Relaxed structures: Mn6FeCu

The amount of Hf in Mn6FeCu was varied, by putting it in place of one Mn atom in cells of 32, 16 and 8 atoms. In each cell the atoms and the lattice relaxed.

Mn6FeCu (Pm-3), relaxed in TPSS (VASP) (doubtful):
{"group": "Pm-3", "cell": {"a": 4.378}, "sites": [["Cu", "1a", 0, 0, 0], ["Fe", "1b", 0.5, 0.5, 0.5], ["Mn", "6f", 0, 0.5, 0.2509]]}

Hf substituting for Mn in Mn6FeCu (Pm-3), 16.7% Hf, spin-polarized, relaxed in PBE (our DFT code) (doubtful):
8
Lattice="4.5698 0 0 0 4.5452 0 0 0 4.7286" pbc="T T T"
Cu 0 0 0.06
Mn 2.285 1.158 0.095
Mn 2.285 3.387 0.095
Mn 0 2.273 1.209
Mn 1.173 0 2.277
Mn 3.397 0 2.277
Fe 2.285 2.273 2.263
Hf 0 2.273 3.547

Hf substituting for Mn in Mn6FeCu (Pm-3), 16.7% Hf, spin-polarized, relaxed in TPSS (VASP) (doubtful):
8
Lattice="4.5305 0 0 0 4.4984 0 0 0 4.6777" pbc="T T T"
Cu 0 0 0.068
Mn 2.265 1.151 0.068
Mn 2.265 3.347 0.068
Mn 0 2.249 1.202
Fe 2.265 2.249 2.244
Mn 1.161 0 2.266
Mn 3.37 0 2.266
Hf 0 2.249 3.513
